Computed properties of YLuC3N6 (Cm)

This crystal was derived from Y2C3N6 (C2/m) by making a 1 + 1 superlattice of Y and Sc (100) planes, then replacing Sc by Lu.

The geometry is from r2SCAN (VASP, 520 eV cutoff) under symmetry constraints. Single-point runs followed with the hybrid HSE06 (VASP). Values from PBEsol (VASP) follow a separate relaxation.

Computing times, on virtual CPUs of a shared Intel Xeon server
Method | k-points | One run
r2SCAN (VASP) | 7×5×7 | 2.8 min on 4 CPUs
PBEsol (VASP) | 7×5×7 | 2.7 min on 2 CPUs
HSE06 (VASP) | 4×3×4 | 16 min on 16 CPUs
DD-PBE0 (VASP) | 4×3×4 | 11 min on 16 CPUs
HSE06+BSE (VASP) | 7×5×7 | 52 min on 16 CPUs
One run is the wall time to compute the 11-atom cell from scratch, at fixed geometry with those k-points, plus any analysis of its bands, orbitals and charges, which differs between methods. One run of DD-PBE0 (VASP) leaves out the run for its permittivity. The time of a method with +BSE in its name includes its semilocal bands and screening, but not the run whose gap it borrows.

The formation energy's elemental references include diamond-cubic C. Optical values are for the mean permittivity over polarisations, from direct transitions, broadened by 0.1 eV or more, and lack excitons, local fields and phonons. They have a k-mesh of their own (10×8×10), which can leave them a few per cent off. For HSE06 they come from the transitions of r2SCAN, all moved by the difference between the direct gaps, which can jump by a few tenths of an eV where that gap changes its k-point or its bands. The onset of absorption is not the band gap. In tests on known crystals, it was typically 23% too low in PBEsol and 8% too low in r2SCAN, but 9% too high with the hybrid HSE06. In tests on transparent crystals, the index at 589 nm was typically 11% too high in PBEsol and 6% too high in r2SCAN, and 3 or 4% off with the hybrid HSE06.

The crystal is monoclinic (Cm). Its primitive cell in POSCAR format:
YLuC3N6
1.0
3.7268 0 0
0 5.198 0.0161
1.8634 0.6969 7.0522
C N Lu Y
3 6 1 1
Direct
0.998 0.9992 0.0039
0.6726 0.0946 0.6548
0.3294 0.9062 0.3413
0.986 0.7628 0.0281
0.0101 0.2363 0.9798
0.6925 0.3327 0.615
0.3119 0.6668 0.3762
0.6561 0.8618 0.6877
0.3434 0.1399 0.3131
0.866 0.4304 0.268
0.1339 0.5693 0.7322

Band gap (eV): r2SCAN gives 2.77, HSE06 gives 3.60, PBEsol gives 2.34
Formation energy (eV/atom): r2SCAN gives −0.985, PBEsol gives −0.854
Volume per atom (Å³): r2SCAN gives 12.42, PBEsol gives 12.16
Onset of strong absorption (10 per μm), in eV: r2SCAN gives 4.18, HSE06 gives 4.98, PBEsol gives 3.70
Reflectance at 589 nm (%): r2SCAN gives 14.9, HSE06 gives 13.1, PBEsol gives 17.8
Refractive index at 589 nm: r2SCAN gives 2.26, HSE06 gives 2.13, PBEsol gives 2.46

In r2SCAN the gap is indirect; the valence edge is mainly N p; the conduction edge is mainly Y d, C p and Lu d. Excitons were added by the Bethe-Salpeter equation (HSE06+BSE, in VASP), on r2SCAN bands moved rigidly to the gap of HSE06. The equation's k-mesh and limited bands can put its refractive index 5% off, or 10% near the absorption edge. HSE06's gap is often 1 to 3 eV too narrow in a wide-gap crystal, and about 1 eV in a thin film, which puts the excitons too low by as much, and an index up to 15% too high. In HSE06+BSE, the mean refractive index at 589 nm is 2.21.

At 0 K, the machine-learned potential PET-OMAD-S finds no imaginary vibration in a supercell of 44 atoms.